Crystal record: RbScZnBrCl5 (P1)

RbScZnBrCl5 was built from RbScHgBr6 (P312) by replacing Hg by Zn, then replacing 83.3% of the Br by Cl in an ordered pattern.

Our DFT code relaxed the cell in HSE06, with our DFT code's soft PAW datasets, plane waves to 420 eV, Gaussian smearing of 0.02 eV, and energies, forces and stresses corrected to twice the k-points along each axis by r2SCAN's change. That geometry also served for LDA+U (VASP; U = 7.5 eV on Zn d). A copy was also relaxed with r2SCAN (our DFT code).

Computing times, on virtual CPUs of a shared Intel Xeon server
Method | k-points | One run
HSE06 (our DFT code) | 3×3×2 | 2.9 min on 1 CPU
r2SCAN (our DFT code) | 4×4×3 | 4.5 min on 1 CPU
LDA+U (VASP) | 4×4×3 | not given
B1WC (VASP) | 3×3×2 | not given
HSE06+BSE (VASP) | 4×4×3 | not given
One run is the wall time to compute the 9-atom cell from scratch, at fixed geometry with those k-points, plus any analysis of its bands, orbitals and charges, which differs between methods. Semilocal runs correct the energies, forces and stresses of HSE06 (our DFT code) for a coarse k-mesh, and a single run's time leaves them out. The time of a method with +BSE in its name includes its semilocal bands and screening, but not the run whose gap it borrows.

The formation energy's elemental references include the Br2 molecule. The HSE06 k-mesh is coarse, which can put its gap about 0.05 eV off.

The crystal is triclinic (P1). Its primitive cell in extended XYZ format, in Å:
9
Lattice="6.4783 0.0126 0.2042 -3.2281 5.7294 -0.0949 0.2296 0.009 7.4478" pbc="T T T"
Sc 3.393 1.939 3.863
Br -0.68 5.721 2.145
Cl -0.987 2.121 2.333
Cl 2.239 3.61 2.424
Cl 4.579 3.575 5.323
Cl 0.879 5.731 5.171
Cl 1.32 2.204 5.222
Rb 6.507 0.026 7.573
Zn 0.149 3.828 3.731

Rb has 1 Br at 3.60 and 5 Cl at 3.30 to 3.33 Å; Sc has 1 Br at 2.67 and 5 Cl at 2.49 to 2.50 Å; Zn has 1 Br at 2.60 and 5 Cl at 2.47 to 2.50 Å.

Band gap (eV): HSE06 gives 4.91, r2SCAN gives 3.90, LDA+U gives 3.32
Formation energy (eV/atom): HSE06 gives −1.910, r2SCAN gives −2.015
Volume per atom (Å³): HSE06 gives 30.72, r2SCAN gives 30.12

In HSE06 the gap is direct. Excitons were added by the Bethe-Salpeter equation (HSE06+BSE, in VASP), on PBEsol bands moved rigidly to the gap of HSE06. In tests, such excitons' binding energies lay up to 35% above those of published calculations. The ions are held still. In a polar crystal their screening weakens the real binding, at times severalfold if it is well under 1 eV. The equation's k-mesh and limited bands can put its refractive index 5% off, or 10% near the absorption edge. HSE06's gap is often 1 to 3 eV too narrow in a wide-gap crystal, and about 1 eV in a thin film, which puts the excitons too low by as much, and an index up to 15% too high. In HSE06+BSE, the lowest direct exciton's binding energy is 1.44 eV, the lowest bright exciton's energy is 3.51 eV and the mean refractive index at 589 nm is 1.91. The binding energy counts from the smallest direct gap, and that exciton is dark or weak.

At 0 K, HSE06 finds no imaginary vibration at the zone centre.